Computed properties of RuCu2Ag (F-43m)

RuCu2Ag was derived from PtCu2Al (F-43m) by replacing Pt by Ru, then replacing Al by Ag.

The geometry is from r2SCAN (our DFT code, 500 eV cutoff) under symmetry constraints. Single-point runs followed with LDA+SOC (VASP). Values from the hybrid HSE06 (our DFT code) and PBEsol (our DFT code) follow a separate relaxation.

Computing times, on virtual CPUs of a shared AMD EPYC server
Method | k-points | One run
r2SCAN (our DFT code) | 11×11×11 | 53 s on 1 CPU
r2SCAN (VASP) | 11×11×11 | not given
PBEsol (our DFT code) | 11×11×11 | 36 s on 1 CPU
LDA+SOC (VASP) | 11×11×11 | not given
TM (VASP) | 11×11×11 | not given
TPSS (VASP) | 11×11×11 | not given
HSEsol (our DFT code) | 9×9×9 | 46 s on 8 CPUs
HSE06 (our DFT code) | 9×9×9 | 51 s on 8 CPUs
RPA@PBEsol (VASP) | n/a | not given
One run is the wall time to compute the 4-atom cell from scratch, at fixed geometry with those k-points, plus any analysis of its bands, orbitals and charges, which differs between methods. The RPA's time for a cell covers about twenty starts of its program, on the primitive cell and several k-meshes, which count as one run.

A machine-learned potential finds that this structure, once disturbed, distorts and gains at least 70 meV per atom. r2SCAN tends to overstate a metal's moments. The Fermi velocity is from interpolated bands, which at times puts it 10 to 20% too low. HSE06 tends to make a metal's bands too wide and its moments too large, so a GGA is often nearer to measurement. The density of states is a broadened average over interpolated bands, and can be 20% or more from the value at the Fermi level itself. The spins were started parallel, and another order may lie lower.

The crystal is cubic (F-43m). Its primitive cell in fractional coordinates:
a, b, c = 4.285, 4.285, 4.285 Å; α, β, γ = 60°, 60°, 60°
Ag 0.25 0.25 0.25
Cu 0 0 0
Cu 0.75 0.75 0.75
Ru 0.5 0.5 0.5

Property | Method and value
Formation energy (eV/atom) | r2SCAN gives 0.499, HSE06 gives 0.456, PBEsol gives 0.531
Spin moment per atom (μB) | r2SCAN gives 0.45, HSE06 gives 0.54, PBEsol gives 0.34, LDA+SOC gives 0.29
Volume per atom (Å³) | r2SCAN gives 13.91, HSE06 gives 14.45, PBEsol gives 13.55
Density of states at E_F (states/eV per atom) | r2SCAN gives 0.78, HSE06 gives 0.36, PBEsol gives 1.23, LDA+SOC gives 1.26
Highest phonon at Γ (cm⁻¹) | r2SCAN gives 207, HSE06 gives 202, PBEsol gives 212
Mean Fermi velocity (10⁵ m/s) | r2SCAN gives 2.8, PBEsol gives 1.6

It has no band gap in r2SCAN, and the states at the Fermi level are mainly Ru d. It has none in HSEsol or HSE06 either.

At 0 K, r2SCAN finds no imaginary vibration at the zone centre, though PBEsol finds it unstable against strain. In r2SCAN it is unstable against its elements. The RPA's numerical error is about 5 meV per atom in a crystal with a clear gap and 15 in one without (40 in a magnetic metal), or at times three times that, so it doesn't resolve smaller differences. In RPA@PBEsol (VASP), at the r2SCAN geometry and so with some strain energy, this crystal's formation energy from the elements is 0.484 eV/atom.